Relaxed structures: ScCuB

One point defect at a time was put into ScCuB: B vacancy; Sc vacancy; Cu vacancy. The perfect cell has 30 atoms. Its lattice was held, and the atoms relaxed.

ScCuB (Cmcm), relaxed in PBEsol:
{"group": "Cmcm", "cell": {"a": 3.407, "b": 13.8, "c": 3.115}, "sites": [["B", "4c", 0, 0.4696, 0.75], ["Cu", "4c", 0, 0.2956, 0.75], ["Sc", "4c", 0, 0.0993, 0.75]]}

A neutral B vacancy in ScCuB (Cmcm), 30-atom cell, relaxed in r2SCAN:
29
Lattice="-3.4402 0 -6.252 6.8804 0 -3.126 1.7201 -6.9686 3.126" pbc="T T T"
Cu 3.457 -4.107 -7.056
Sc 0.025 -1.376 -6.999
Sc 3.406 -1.356 -7.033
Sc 1.792 -5.626 -5.462
Sc 5.089 -5.626 -5.479
Cu 5.13 -2.878 -5.492
B -1.756 -0.447 -5.498
B 5.156 -0.377 -5.524
Cu 1.75 -2.878 -5.449
B 1.725 -0.377 -5.417
B 0 -6.584 -3.907
Cu 0 -4.119 -3.907
Cu 3.423 -4.107 -3.885
Sc 0 -1.392 -3.907
Sc 3.474 -1.356 -3.908
B 3.425 -6.437 -3.736
Sc 1.681 -5.588 -2.322
Sc 5.16 -5.611 -2.344
Cu 5.16 -2.997 -2.344
Cu 1.748 -2.838 -2.327
B 1.756 -0.447 -2.317
B 6.895 -6.437 -0.953
B -0.013 -6.568 -0.82
Cu -0.021 -4.102 -0.837
Sc -0.025 -1.376 -0.816
B 3.454 -6.568 -0.743
Cu 3.461 -4.102 -0.726
Sc 1.759 -5.588 0.759
Cu 1.692 -2.838 0.764

A neutral B vacancy in ScCuB (Cmcm), 30-atom cell, relaxed in PBEsol:
29
Lattice="-3.4073 0 -6.2301 6.8146 0 -3.115 1.7037 -6.8998 3.115" pbc="T T T"
Cu 3.425 -4.074 -7.026
Sc 0.026 -1.36 -6.98
Sc 3.373 -1.343 -7.011
Sc 5.047 -5.571 -5.46
Cu 5.084 -2.837 -5.471
B -1.735 -0.448 -5.477
B 5.106 -0.389 -5.5
Sc 1.768 -5.571 -5.443
Cu 1.731 -2.837 -5.431
B 1.708 -0.389 -5.403
B 0 -6.508 -3.894
Cu 0 -4.088 -3.894
Cu 3.39 -4.074 -3.876
Sc 0 -1.377 -3.894
Sc 3.441 -1.343 -3.892
B 3.393 -6.367 -3.727
Sc 5.111 -5.555 -2.336
Sc 1.667 -5.535 -2.313
Cu 5.111 -2.96 -2.336
Cu 1.728 -2.804 -2.319
B 1.735 -0.448 -2.311
B 6.829 -6.367 -0.945
B -0.012 -6.495 -0.813
Cu -0.02 -4.071 -0.83
Sc -0.026 -1.36 -0.807
B 3.42 -6.495 -0.744
Cu 3.427 -4.071 -0.727
Sc 1.74 -5.535 0.756
Cu 1.68 -2.804 0.762

A neutral Sc vacancy in ScCuB (Cmcm), 30-atom cell, relaxed in r2SCAN:
29
Lattice="-3.4402 0 -6.252 6.8804 0 -3.126 1.7201 -6.9686 3.126" pbc="T T T"
Sc 3.43 -1.361 -7.022
Cu 1.736 -2.877 -5.464
Cu 5.145 -2.877 -5.477
B -1.723 -0.402 -5.463
B 1.741 -0.322 -5.471
B 5.139 -0.322 -5.47
Sc 5.154 -5.561 -5.416
B 3.372 -6.566 -3.913
B 0 -6.547 -3.907
Cu 0 -4.121 -3.907
Sc 0 -1.416 -3.907
Sc 3.451 -1.361 -3.919
Cu 3.464 -4.134 -3.82
Cu 1.73 -2.857 -2.351
B 1.723 -0.402 -2.352
Sc 1.716 -5.566 -2.345
Cu 5.16 -2.949 -2.344
B 5.16 -0.359 -2.344
Cu 3.484 -4.16 -0.859
Cu 6.857 -4.134 -0.869
B 0.054 -6.565 -0.783
B 3.386 -6.565 -0.78
B 6.949 -6.566 -0.776
Sc 0.015 -1.404 -0.783
Sc 3.425 -1.404 -0.78
Cu -0.044 -4.16 -0.704
Sc 5.166 -5.561 0.727
Sc 1.724 -5.566 0.782
Cu 1.71 -2.857 0.788

A neutral Sc vacancy in ScCuB (Cmcm), 30-atom cell, relaxed in PBEsol:
29
Lattice="-3.4073 0 -6.2301 6.8146 0 -3.115 1.7037 -6.8998 3.115" pbc="T T T"
Sc -0.01 -1.385 -6.996
Sc 3.402 -1.348 -7.001
Cu 5.088 -2.84 -5.462
B 5.093 -0.333 -5.453
Sc 5.098 -5.509 -5.417
Cu 1.726 -2.84 -5.441
B -1.709 -0.402 -5.447
B 1.722 -0.333 -5.45
B 0 -6.476 -3.894
B 3.348 -6.492 -3.896
Cu 0 -4.079 -3.894
Sc 0 -1.387 -3.894
Sc 3.412 -1.348 -3.902
Cu 3.47 -4.123 -3.773
Sc 1.695 -5.512 -2.331
Cu 5.111 -2.85 -2.336
Cu 1.717 -2.823 -2.338
B 1.709 -0.402 -2.34
B 5.111 -0.38 -2.336
Cu 3.495 -4.142 -0.883
Cu 6.752 -4.123 -0.9
B 0.044 -6.488 -0.782
B 3.363 -6.488 -0.775
B 6.874 -6.492 -0.777
Sc 0.01 -1.385 -0.791
Cu -0.088 -4.142 -0.674
Sc 5.124 -5.509 0.745
Sc 1.713 -5.512 0.773
Cu 1.69 -2.823 0.78

A neutral Cu vacancy in ScCuB (Cmcm), 30-atom cell, relaxed in r2SCAN:
29
Lattice="-3.4402 0 -6.252 6.8804 0 -3.126 1.7201 -6.9686 3.126" pbc="T T T"
Cu 3.483 -4.122 -6.978
Sc 3.394 -1.396 -7.05
Sc 5.19 -5.577 -5.476
Cu 5.167 -2.866 -5.512
B -1.721 -0.449 -5.473
B 1.743 -0.401 -5.471
B 5.137 -0.401 -5.47
Cu 1.713 -2.866 -5.429
Cu 3.397 -4.122 -3.963
B 0 -6.591 -3.907
B 3.447 -6.522 -3.903
Cu 0 -4.118 -3.907
Sc 0 -1.39 -3.907
Sc 3.486 -1.396 -3.891
Cu 1.719 -2.854 -2.36
Sc 1.723 -5.598 -2.349
Sc 5.16 -5.495 -2.344
B 1.721 -0.449 -2.342
B 5.16 -0.31 -2.344
Cu 0.064 -4.124 -0.852
B -0.012 -6.571 -0.782
B 3.452 -6.571 -0.781
B 6.874 -6.522 -0.785
Sc -0.044 -1.409 -0.752
Sc 3.484 -1.409 -0.811
Cu 3.376 -4.124 -0.711
Sc 1.717 -5.598 0.786
Sc 5.131 -5.577 0.787
Cu 1.721 -2.854 0.797

A neutral Cu vacancy in ScCuB (Cmcm), 30-atom cell, relaxed in PBEsol:
29
Lattice="-3.4073 0 -6.2301 6.8146 0 -3.115 1.7037 -6.8998 3.115" pbc="T T T"
Cu 3.448 -4.088 -6.96
Sc 3.361 -1.382 -7.029
Sc 5.141 -5.522 -5.457
Cu 5.115 -2.826 -5.494
B -1.704 -0.451 -5.455
B 1.728 -0.406 -5.451
B 5.086 -0.406 -5.452
Cu 1.7 -2.826 -5.408
B 0 -6.518 -3.894
B 3.416 -6.451 -3.888
Cu 0 -4.085 -3.894
Cu 3.366 -4.088 -3.942
Sc 0 -1.373 -3.894
Sc 3.453 -1.382 -3.874
Sc 1.705 -5.547 -2.339
Sc 5.111 -5.445 -2.336
Cu 1.697 -2.818 -2.348
B 1.704 -0.451 -2.333
B 5.111 -0.304 -2.336
B -0.013 -6.499 -0.78
B 3.42 -6.499 -0.778
B 6.806 -6.451 -0.785
Cu 0.061 -4.092 -0.842
Sc 3.454 -1.394 -0.81
Cu 3.347 -4.092 -0.716
Sc -0.047 -1.394 -0.747
Sc 1.702 -5.547 0.782
Sc 5.081 -5.522 0.784
Cu 1.71 -2.818 0.79
